Relaxed structures: Tl4GeSnF12

One point defect at a time was put into Tl4GeSnF12: F vacancy (next to 1 Sn); Tl interstitial; Cu interstitial. The perfect cell has 36 atoms. Its lattice was held, and the atoms relaxed.

A neutral F vacancy (next to 1 Sn) in Tl4GeSnF12 (P-3m1), 36-atom cell, spin-polarized, relaxed in LDA:
35
Lattice="5.7962 0 0 -2.8981 5.0197 0 0 0 18.54" pbc="T T T"
Sn 5.788 0.005 0.2
F -0.293 1.872 1.023
F 1.13 4.337 1.023
Tl 2.855 1.698 1.363
Tl 0.003 3.345 3.293
F 1.218 0.773 3.525
F 2.838 3.579 3.525
F 4.447 0.779 3.61
Ge 5.76 0.021 4.587
F -0.005 1.501 5.614
F -1.623 4.284 5.56
F 1.595 4.273 5.614
Tl 2.885 1.681 5.994
Tl -0.002 3.348 7.849
F 1.419 0.819 8.154
F 4.374 0.821 8.175
F 2.899 3.381 8.154
Sn -2.892 5.016 9.252
F 0.016 1.642 10.329
F -1.459 4.189 10.315
F 1.484 4.185 10.329
Tl 2.917 1.662 10.775
Tl 0.038 3.324 12.592
F 1.35 0.707 12.896
F 4.563 0.712 12.868
F 2.961 3.497 12.896
Ge -2.854 4.994 13.906
F 0.039 1.477 14.902
F 1.639 4.248 14.902
F -1.579 4.258 14.949
Tl 2.943 1.647 15.411
Tl 0.051 3.317 17.079
F 4.554 0.717 17.367
F 1.562 0.766 17.67
F 3.016 3.284 17.67

A neutral Tl interstitial in Tl4GeSnF12 (P-3m1), 36-atom cell, relaxed in LDA:
37
Lattice="5.7962 0 0 -2.8981 5.0197 0 0 0 18.54" pbc="T T T"
F 4.906 1.168 0.913
F 0.631 3.725 0.92
F 3.466 3.676 0.929
Tl 2.032 1.173 1.093
Tl -0.962 2.806 2.964
F 0.256 0.202 3.16
F 3.452 0.201 3.241
F 1.841 2.959 3.195
Ge 1.883 4.461 4.166
F 3.197 3.711 5.129
F 4.828 0.9 5.218
F 0.66 3.736 5.279
Tl 1.81 1.116 5.479
Tl -1.199 2.743 7.02
F -2.243 4.988 7.574
F 2.269 2.213 8.018
Tl 1.231 4.41 8.456
F -0.351 1.787 9.076
Sn 1.422 0.782 9.399
F 2.941 4.551 10.224
F 1.44 2.306 10.734
F -0.159 4.822 10.743
Tl 3.964 2.276 11.074
Tl 0.485 3.549 12.821
F 1.565 0.849 13.032
F 4.797 0.827 13.107
F 3.178 3.656 13.122
Ge 0.331 0.143 14.11
F 0.36 1.671 15.062
Tl 3.056 1.723 15.116
F -1.224 4.44 15.068
F 2 4.453 15.186
Tl -0.683 2.936 17.186
F 3.502 0.311 17.347
F 0.63 0.35 17.401
F 2.038 2.858 17.364
Sn 2.073 4.538 18.381

A neutral Cu interstitial in Tl4GeSnF12 (P-3m1), 36-atom cell, relaxed in LDA:
37
Lattice="5.7962 0 0 -2.8981 5.0197 0 0 0 18.54" pbc="T T T"
F -0.052 1.709 0.997
F -1.511 4.237 0.997
F 1.408 4.237 0.997
Tl 2.847 1.721 1.258
Tl -0.052 3.395 2.85
F 1.259 0.805 3.552
F 4.434 0.805 3.552
F 2.847 3.554 3.552
Ge 5.745 0.048 4.488
Cu -0.052 3.395 5.462
F -0.052 1.464 5.668
F -1.724 4.36 5.668
F 1.621 4.36 5.668
Tl 2.847 1.721 6.198
F 1.389 0.88 8.206
F 4.304 0.88 8.206
Tl -0.052 3.395 8.219
F 2.847 3.404 8.206
Sn 5.745 0.048 9.309
F -0.052 1.733 10.378
F -1.49 4.225 10.378
F 1.387 4.225 10.378
Tl 2.847 1.721 10.817
Tl -0.052 3.395 12.593
F 1.238 0.793 12.852
F 4.455 0.793 12.852
F 2.847 3.579 12.852
Ge 5.745 0.048 13.871
F -0.052 1.539 14.886
F -1.658 4.322 14.886
F 1.555 4.322 14.886
Tl 2.847 1.721 15.219
Tl -0.052 3.395 16.965
F 1.414 0.894 17.363
F 4.279 0.894 17.363
F 2.847 3.375 17.363
Sn 5.745 0.048 18.406
